VW4S6Se4 (P3m1)

This crystal was derived from NbSn4S6Se4 (P3m1; itself made from SnS2 by substitution) by replacing Nb by V, then replacing Sn by W.

rVV10: plane-wave DFT (our DFT code), gave the structure
HISS: hybrid DFT (our DFT code), at the rVV10 geometry

Computing times, on virtual CPUs of a shared Intel Xeon server
Method | k-points | One run
rVV10 (our DFT code) | 10×10×1 | 3.1 min on 1 CPU
r2SCAN+rVV10 (VASP) | 10×10×1 | not given
HISS (our DFT code) | 6×6×1 | 3.4 min on 4 CPUs
PBEsol+DMFT (w2dynamics) | 12×12×1 | not given
One run is the wall time to compute the 15-atom cell from scratch, at fixed geometry with those k-points, plus any analysis of its bands, orbitals and charges, which differs between methods. DMFT's k-points and times are for primitive cells, which can have fewer atoms, and one run covers its bands and all the iterations of its loop.

A machine-learned potential finds that this structure, once disturbed, distorts and gains at least 104 meV per atom. The formation energy's elemental references include the S8 molecule. HISS is a doubly range-separated hybrid on PBE, with exact exchange only at middle range. The density of states is a broadened average over interpolated bands, and can be 20% or more from the value at the Fermi level itself. The spins were started parallel, and another order may lie lower. The geometry comes from the rVV10 functional, which tends to make lattice constants too large, by up to about 3%.

Method | Formation energy (eV/atom) | Spin moment per atom (μB) | Volume per atom (Å³) | Density of states within 0.4 eV of E_F (states/eV per atom)
rVV10 | −0.535 | 0.04 | 19.56 | 0.51
HISS | n/a | 0.11 | n/a | n/a

It has no band gap in rVV10, and the states at the Fermi level are mainly W d and V d. r2SCAN-L in the program VASP has no result, as it failed a test of convergence. The hybrid HSE06 in our DFT code has no result, as its electronic state failed the program's own checks. Dynamical mean-field theory (PBEsol+DMFT in w2dynamics; U = 4.9 eV and J = 0.64 eV on V d; a static U of 3 eV on S p and 3 eV on Se p) describes the paramagnet at 600 K. Such results depend on U and J, and some true Mott insulators stay metals. The paramagnet is a Fermi liquid. It has a mass enhancement of 1.3 and no large unscreened d moment.

The crystal is trigonal (P3m1). Its primitive cell in fractional coordinates:
a, b, c = 3.303, 3.303, 31.047 Å; α, β, γ = 90°, 90°, 120°
S 0.3333 0.6667 0.2585
S 0.6667 0.3333 0.3501
S 0.3333 0.6667 0.4499
S 0.6667 0.3333 0.5428
S 0.3333 0.6667 0.6426
S 0.3333 0.6667 0.8471
Se 0.3333 0.6667 0.0574
Se 0.6667 0.3333 0.1604
Se 0.6667 0.3333 0.741
Se 0.6667 0.3333 0.945
V 0 0 0.2137
W 0 0 0.0012
W 0 0 0.4
W 0 0 0.5927
W 0 0 0.7976